Relaxed structures: In5Ga3TeSe7

The amount of As in In5Ga3TeSe7 was varied, by putting it in place of one Se atom (site 1 of 7) in cells of 64, 32 and 16 atoms. In each cell the atoms and the lattice relaxed.

In5Ga3TeSe7 (Pm), relaxed in optPBE-vdW (VASP):
{"group": "Pm", "cell": {"a": 7.026, "b": 4.04, "c": 17.125, "beta": 90.43}, "sites": [["Ga", "1a", 0.6621, 0, 0.6738], ["Ga", "1a", 0.6646, 0, 0.8215], ["Ga", "1b", 0.8278, 0.5, 0.1696], ["In", "1a", 0.3307, 0, 0.1752], ["In", "1a", 0.3311, 0, 0.3391], ["In", "1b", 0.1729, 0.5, 0.6659], ["In", "1b", 0.176, 0.5, 0.8288], ["In", "1b", 0.8326, 0.5, 0.3264], ["Se", "1a", 0.3555, 0, 0.5948], ["Se", "1a", 0.3613, 0, 0.9007], ["Se", "1a", 0.6717, 0, 0.1048], ["Se", "1a", 0.6744, 0, 0.4071], ["Se", "1b", 0.1575, 0.5, 0.4121], ["Se", "1b", 0.8143, 0.5, 0.6065], ["Se", "1b", 0.8193, 0.5, 0.889], ["Te", "1b", 0.1481, 0.5, 0.0848]]}

In5Ga3TeSe7 (Pm), relaxed in HSE06+D3(BJ) (our DFT code):
{"group": "Pm", "cell": {"a": 6.81, "b": 3.912, "c": 16.335, "beta": 90.36}, "sites": [["Ga", "1a", 0.662, 0, 0.6722], ["Ga", "1a", 0.664, 0, 0.8235], ["Ga", "1b", 0.8269, 0.5, 0.1668], ["In", "1a", 0.332, 0, 0.3413], ["In", "1a", 0.3324, 0, 0.1738], ["In", "1b", 0.1726, 0.5, 0.6644], ["In", "1b", 0.1752, 0.5, 0.8312], ["In", "1b", 0.8326, 0.5, 0.3271], ["Se", "1a", 0.3556, 0, 0.5912], ["Se", "1a", 0.3608, 0, 0.905], ["Se", "1a", 0.672, 0, 0.0998], ["Se", "1a", 0.6757, 0, 0.4109], ["Se", "1b", 0.1561, 0.5, 0.4159], ["Se", "1b", 0.8145, 0.5, 0.6031], ["Se", "1b", 0.8183, 0.5, 0.8931], ["Te", "1b", 0.1493, 0.5, 0.0807]]}

As substituting for Se (site 1 of 7) in In5Ga3TeSe7 (Pm), 3.57% As, relaxed in r2SCAN+D3(BJ) (our DFT code):
64
Lattice="6.9089 -7.9252 0.0283 6.9089 7.9252 0.0283 -6.8402 0 16.551" pbc="T T T"
Te 5.897 -5.965 1.398
Te 5.914 -1.981 1.371
Te 5.897 2.002 1.398
Te 5.888 5.944 1.497
Se 2.281 -0.006 1.724
Se 9.197 -3.964 1.757
Se 9.197 0.001 1.757
Se 9.19 3.969 1.753
Ga 1.232 -1.981 2.848
Ga 8.119 -1.981 2.817
Ga 1.21 1.98 2.785
Ga 8.118 1.983 2.813
In 4.649 -3.958 2.882
In 4.649 -0.004 2.882
In 11.527 0.03 3.011
In 4.619 3.932 2.983
In 1.181 1.968 5.416
In 8.09 1.995 5.444
In 1.105 -1.981 5.498
In 8.091 -1.981 5.451
In 4.669 -3.962 5.629
In 4.669 -0.001 5.629
In -2.223 -0.076 5.728
In 4.685 4.038 5.756
Se 2.324 -3.977 6.752
Se 2.324 0.014 6.752
Se 9.165 0.013 6.786
Se -1.045 2.005 6.835
Se 2.257 3.95 6.758
Se 5.856 -1.981 6.865
Se 5.864 1.958 6.864
As -1.031 -1.981 6.973
Se 4.481 -3.963 9.847
Se -2.429 -0.004 9.825
Se 4.481 0.001 9.847
Se 4.48 3.966 9.853
Se 1.317 -5.944 10.042
Se 1.319 -1.981 10.038
Se 1.317 1.982 10.042
Se 1.318 5.944 10.041
In -1.153 -1.981 11.005
In 5.749 -1.981 11.031
In -1.159 1.982 11.003
In 5.75 1.98 11.031
Ga -4.537 0 11.129
Ga 2.378 -3.963 11.155
Ga 2.378 0 11.155
Ga 2.372 3.963 11.157
Ga 2.372 -3.961 13.633
Ga -4.544 -0.001 13.611
Ga 2.372 -0.002 13.633
Ga 2.365 3.964 13.639
In -1.166 -1.981 13.748
In -1.171 1.984 13.747
In 5.739 -1.981 13.773
In 5.738 1.979 13.775
Se 1.3 -5.943 14.745
Se 1.305 -1.981 14.745
Se 1.3 1.98 14.745
Se 1.295 5.944 14.753
Se -2.449 -3.964 14.934
Se -2.449 0.001 14.934
Se -2.446 3.965 14.938
Se 4.463 -0.002 14.966

As substituting for Se (site 1 of 7) in In5Ga3TeSe7 (Pm), 3.57% As, relaxed in rVV10 (our DFT code):
64
Lattice="7.0616 -8.0996 0.024 7.0616 8.0996 0.024 -7.0015 0 16.5505" pbc="T T T"
Te 6.043 -2.025 1.326
Te 6.029 -6.098 1.35
Te 6.029 2.049 1.35
Te 6.021 6.075 1.436
Se 2.332 -0.004 1.649
Se 9.405 -4.049 1.68
Se 9.405 -0.001 1.68
Se 9.394 4.053 1.673
Ga 1.247 2.027 2.749
In 4.741 -4.049 2.844
Ga 1.263 -2.025 2.82
Ga 8.309 -2.025 2.78
In 4.741 0 2.844
Ga 8.308 2.023 2.773
In 11.779 0.023 2.979
In 4.718 4.026 2.955
In 1.224 2.013 5.431
In 1.132 -2.025 5.52
In 8.285 -2.025 5.466
In 8.285 2.037 5.455
In 4.771 -4.051 5.641
In 4.771 0.001 5.641
In -2.265 -0.089 5.755
In 4.797 4.139 5.779
Se 2.381 -4.064 6.8
Se 2.381 0.014 6.8
Se 9.377 0.013 6.832
Se 2.315 4.037 6.808
Se 5.993 -2.025 6.893
Se -1.059 2.049 6.868
Se 6.003 2.001 6.892
As -1.04 -2.025 7.044
Se 4.564 -4.051 9.798
Se -2.499 -0.005 9.79
Se 4.564 0.001 9.798
Se 4.563 4.055 9.814
Se 1.33 -6.076 9.975
Se 1.328 -2.025 9.978
Se 1.33 2.026 9.975
Se 1.331 6.075 9.974
In -1.185 -2.025 10.989
In 5.87 -2.025 10.997
In -1.189 2.028 10.974
In 5.872 2.021 10.999
Ga 2.407 -4.052 11.131
Ga -4.665 0 11.112
Ga 2.407 0.002 11.131
Ga 2.396 4.05 11.136
Ga -4.669 -0.001 13.645
Ga 2.403 -4.049 13.659
Ga 2.403 -0.001 13.659
Ga 2.392 4.051 13.669
In -1.198 -2.025 13.781
In 5.859 -2.025 13.792
In -1.203 2.028 13.77
In 5.859 2.022 13.794
Se 1.312 -6.073 14.812
Se 1.322 -2.025 14.81
Se 1.312 2.023 14.812
Se 1.306 6.075 14.822
Se -2.516 -4.054 14.98
Se -2.516 0.004 14.98
Se 4.552 -0.003 15.007
Se -2.51 4.053 14.983

As substituting for Se (site 1 of 7) in In5Ga3TeSe7 (Pm), 3.57% As, relaxed in optPBE-vdW (VASP):
64
Lattice="7.0564 -8.0995 0.0244 7.0564 8.0995 0.0244 -6.9969 0 16.8941" pbc="T T T"
Te 6.026 -6.099 1.429
Te 6.042 -2.025 1.4
Te 6.026 2.049 1.429
Te 6.02 6.075 1.523
Se 9.4 -4.049 1.785
Se 2.335 -0.004 1.753
Se 9.4 -0.001 1.785
Se 9.391 4.054 1.777
Ga 1.24 2.025 2.841
In 4.752 -4.048 2.929
Ga 1.262 -2.025 2.914
Ga 8.295 -2.025 2.872
In 4.752 -0.002 2.929
Ga 8.297 2.025 2.866
In 4.726 4.026 3.043
In 11.782 0.024 3.067
In 1.217 2.012 5.523
In 8.273 2.038 5.548
In 1.13 -2.025 5.618
In 8.271 -2.025 5.558
In 4.773 -4.05 5.725
In 4.773 0 5.725
In -2.259 -0.09 5.846
In 4.797 4.139 5.87
Se 2.385 -4.066 6.882
Se 2.385 0.016 6.882
Se 9.371 0.013 6.913
Se 2.315 4.037 6.888
Se 5.982 -2.025 6.985
Se 5.993 1.999 6.982
Se -1.064 2.05 6.958
As -1.044 -2.025 7.136
Se -2.496 -0.004 10.036
Se 4.561 -4.05 10.051
Se 4.561 0.001 10.051
Se 4.56 4.054 10.061
Se 1.325 -6.076 10.237
Se 1.324 -2.025 10.237
Se 1.325 2.026 10.237
Se 1.326 6.075 10.237
In -1.193 -2.025 11.242
In -1.196 2.027 11.233
In 5.858 -2.025 11.257
In 5.86 2.023 11.257
Ga 2.406 -4.051 11.384
Ga -4.658 -0.001 11.363
Ga 2.406 0.002 11.384
Ga 2.398 4.05 11.387
Ga 2.402 -4.049 13.915
Ga -4.662 -0.001 13.898
Ga 2.402 -0.001 13.915
Ga 2.395 4.051 13.922
In -1.205 -2.025 14.033
In 5.849 -2.025 14.05
In -1.208 2.027 14.026
In 5.848 2.023 14.051
Se 1.309 -6.073 15.059
Se 1.317 -2.025 15.057
Se 1.309 2.023 15.059
Se 1.304 6.075 15.068
Se -2.513 -4.052 15.239
Se -2.513 0.002 15.239
Se -2.509 4.052 15.242
Se 4.548 -0.002 15.266

As substituting for Se (site 1 of 7) in In5Ga3TeSe7 (Pm), 7.14% As, relaxed in r2SCAN+D3(BJ) (our DFT code):
32
Lattice="0 7.9585 0 -6.9373 -3.9793 -0.0336 0.0809 -3.9793 16.4664" pbc="T T T"
Te -1.013 1.99 1.373
Te -1.014 5.969 1.394
Se -4.641 0.001 1.684
Se -4.641 3.979 1.684
Ga -5.715 -1.99 2.74
Ga -5.71 1.99 2.76
In -2.287 0.009 2.892
In -2.287 3.97 2.892
In -5.743 -1.99 5.377
In -5.837 1.99 5.405
In -2.214 -0.09 5.662
In -2.214 4.069 5.662
Se -4.628 -3.988 6.654
Se -4.628 0.009 6.654
Se -1.063 1.99 6.763
As -1.031 -1.99 6.907
Se -2.426 -0.003 9.739
Se -2.426 3.983 9.739
Se -5.601 -1.99 9.92
Se -5.604 1.99 9.918
In -1.148 -1.99 10.909
In -1.15 1.99 10.903
Ga -4.546 -3.981 11.029
Ga -4.546 0.002 11.029
Ga -4.554 -3.98 13.515
Ga -4.554 0.001 13.515
In -1.164 -1.99 13.655
In -1.165 1.99 13.651
Se -5.624 -5.969 14.621
Se -5.626 -1.99 14.616
Se -2.45 -3.981 14.83
Se -2.45 0.002 14.83

As substituting for Se (site 1 of 7) in In5Ga3TeSe7 (Pm), 7.14% As, relaxed in rVV10 (our DFT code):
32
Lattice="0 8.1381 0 -7.0939 -4.069 -0.0397 0.0973 -4.069 16.4759" pbc="T T T"
Te -1.03 2.035 1.327
Te -1.03 6.104 1.347
Se -4.738 0 1.606
Se -4.738 4.069 1.606
Ga -5.83 -2.035 2.698
Ga -5.826 2.035 2.724
In -2.343 0.009 2.859
In -2.343 4.06 2.859
In -5.86 -2.035 5.39
In -5.961 2.035 5.423
In -2.26 -0.099 5.682
In -2.26 4.168 5.682
Se -4.727 -4.077 6.699
Se -4.727 0.008 6.699
Se -1.084 2.035 6.793
As -1.047 -2.035 6.964
Se -2.468 -0.005 9.713
Se -2.468 4.074 9.713
Se -5.716 -2.035 9.863
Se -5.723 2.035 9.865
In -1.156 -2.035 10.901
In -1.154 2.035 10.886
Ga -4.649 -4.07 11.015
Ga -4.649 0.001 11.015
Ga -4.659 -4.069 13.555
Ga -4.659 0 13.555
In -1.176 -2.035 13.699
In -1.175 2.035 13.686
Se -5.746 -6.104 14.696
Se -5.749 -2.035 14.691
Se -2.496 -4.073 14.885
Se -2.496 0.004 14.885

As substituting for Se (site 1 of 7) in In5Ga3TeSe7 (Pm), 7.14% As, relaxed in optPBE-vdW (VASP):
32
Lattice="0 8.14 0 -7.0898 -4.07 -0.0387 0.0931 -4.07 16.7867" pbc="T T T"
Te -1.028 2.035 1.4
Te -1.027 6.105 1.418
Se -4.733 0.001 1.707
Se -4.733 4.069 1.707
Ga -5.832 -2.035 2.785
Ga -5.829 2.035 2.81
In -2.328 0.008 2.938
In -2.328 4.063 2.938
In -5.864 -2.035 5.475
In -5.973 2.035 5.511
In -2.26 -0.101 5.765
In -2.26 4.171 5.765
Se -4.728 -4.079 6.771
Se -4.728 0.009 6.771
Se -1.091 2.035 6.872
As -1.058 -2.035 7.051
Se -2.468 -0.005 9.936
Se -2.468 4.075 9.936
Se -5.719 -2.035 10.101
Se -5.724 2.035 10.101
In -1.164 -2.035 11.13
In -1.164 2.035 11.119
Ga -4.646 -4.071 11.243
Ga -4.646 0.001 11.243
Ga -4.654 -4.071 13.783
Ga -4.654 0.001 13.783
In -1.18 -2.035 13.927
In -1.18 2.035 13.917
Se -5.745 -6.105 14.918
Se -5.747 -2.035 14.913
Se -2.494 -4.073 15.117
Se -2.494 0.003 15.117

As substituting for Se (site 1 of 7) in In5Ga3TeSe7 (Pm), 14.3% As, relaxed in r2SCAN+D3(BJ) (our DFT code) (doubtful: the k-mesh, or the interpolation on it, may be too coarse):
16
Lattice="0 3.9301 0 6.9963 0 0.0224 -0.0552 0 -16.4697" pbc="T T T"
Te 5.937 1.965 -15.065
Se 2.267 0 -14.755
Ga 1.181 1.965 -13.678
In 4.628 0 -13.563
In 1.046 1.965 -11.034
In 4.683 0 -10.792
Se 2.283 0 -9.811
As 5.894 1.965 -9.554
Se 4.461 0 -6.706
Se 1.259 1.965 -6.527
In 5.77 1.965 -5.538
Ga 2.338 0 -5.411
Ga 2.333 0 -2.928
In 5.758 1.965 -2.792
Se 1.246 1.965 -1.814
Se 4.444 0 -1.612

As substituting for Se (site 1 of 7) in In5Ga3TeSe7 (Pm), 14.3% As, relaxed in rVV10 (our DFT code) (doubtful: the k-mesh, or the interpolation on it, may be too coarse):
16
Lattice="0 4.0189 0 7.1499 0 0.0272 -0.0677 0 -16.4977" pbc="T T T"
Te 6.073 2.009 -15.132
Se 2.317 0 -14.861
Ga 1.222 2.009 -13.731
In 4.717 0 -13.623
In 1.075 2.009 -11.034
In 4.78 0 -10.795
Se 2.334 0 -9.777
As 6.021 2.009 -9.529
Se 4.554 0 -6.745
Se 1.274 2.009 -6.59
In 5.894 2.009 -5.553
Ga 2.369 0 -5.433
Ga 2.363 0 -2.897
In 5.877 2.009 -2.756
Se 1.259 2.009 -1.746
Se 4.529 0 -1.559

As substituting for Se (site 1 of 7) in In5Ga3TeSe7 (Pm), 14.3% As, relaxed in optPBE-vdW (VASP) (doubtful: the k-mesh, or the interpolation on it, may be too coarse):
16
Lattice="0 4.0195 0 7.1471 0 0.0261 -0.064 0 -16.801" pbc="T T T"
Te 6.071 2.01 -15.366
Se 2.321 0 -15.065
Ga 1.215 2.01 -13.952
In 4.731 0 -13.846
In 1.067 2.01 -11.255
In 4.787 0 -11.015
Se 2.336 0 -10.017
As 6.019 2.01 -9.745
Se 4.553 0 -6.831
Se 1.274 2.01 -6.662
In 5.887 2.01 -5.636
Ga 2.373 0 -5.514
Ga 2.367 0 -2.978
In 5.872 2.01 -2.84
Se 1.259 2.01 -1.835
Se 4.532 0 -1.64

As substituting for Se (site 1 of 7) in In5Ga3TeSe7 (Pm), 14.3% As, relaxed in HSE06+D3(BJ) (our DFT code) (doubtful: the k-mesh, or the interpolation on it, may be too coarse):
16
Lattice="0 3.8809 0 6.932 0 0.0233 -0.0582 0 -16.0463" pbc="T T T"
Te 5.882 1.94 -14.734
Se 2.244 0 -14.45
Ga 1.17 1.94 -13.358
In 4.577 0 -13.255
In 1.051 1.94 -10.73
In 4.633 0 -10.511
Se 2.269 0 -9.492
As 5.852 1.94 -9.238
Se 4.419 0 -6.583
Se 1.236 1.94 -6.421
In 5.717 1.94 -5.411
Ga 2.307 0 -5.297
Ga 2.304 0 -2.819
In 5.706 1.94 -2.684
Se 1.226 1.94 -1.695
Se 4.397 0 -1.507
